Relaxed structures: Cd2SSe

The crystal structure of Cd2SSe was changed from P-4m2 to P3m1 or I-42d. The composition was held, and the atoms and the lattice relaxed within each structure's symmetry.

Cd2SSe (P-4m2), relaxed in optB86b-vdW (VASP):
{"group": "P-4m2", "cell": {"a": 4.251, "c": 6.012}, "sites": [["Cd", "2g", 0, 0.5, 0.2623], ["S", "1c", 0.5, 0.5, 0.5], ["Se", "1a", 0, 0, 0]]}

Cd2SSe (P3m1), relaxed in optB86b-vdW (VASP):
{"group": "P3m1", "cell": {"a": 4.248, "c": 6.955}, "sites": [["Cd", "1a", 0, 0, 0.0007], ["Cd", "1b", "1/3", "2/3", 0.4788], ["S", "1b", "1/3", "2/3", 0.1123], ["Se", "1a", 0, 0, 0.6177]]}
